Relaxed structures: NbN

In NbN, every N atom was replaced by C, P or S. Each began in the structure of NbN, and the atoms and the lattice relaxed within its symmetry.

NbP (P63/mmc), unstable to distortion according to a learned potential, relaxed in PBE:
{"group": "P6_3/mmc", "cell": {"a": 3.438, "c": 6.342}, "sites": [["Nb", "2c", "1/3", "2/3", 0.25], ["P", "2a", 0, 0, 0]]}

NbS (P63/mmc), unstable to distortion according to a learned potential, relaxed in PBE:
{"group": "P6_3/mmc", "cell": {"a": 3.322, "c": 6.703}, "sites": [["Nb", "2c", "1/3", "2/3", 0.25], ["S", "2a", 0, 0, 0]]}
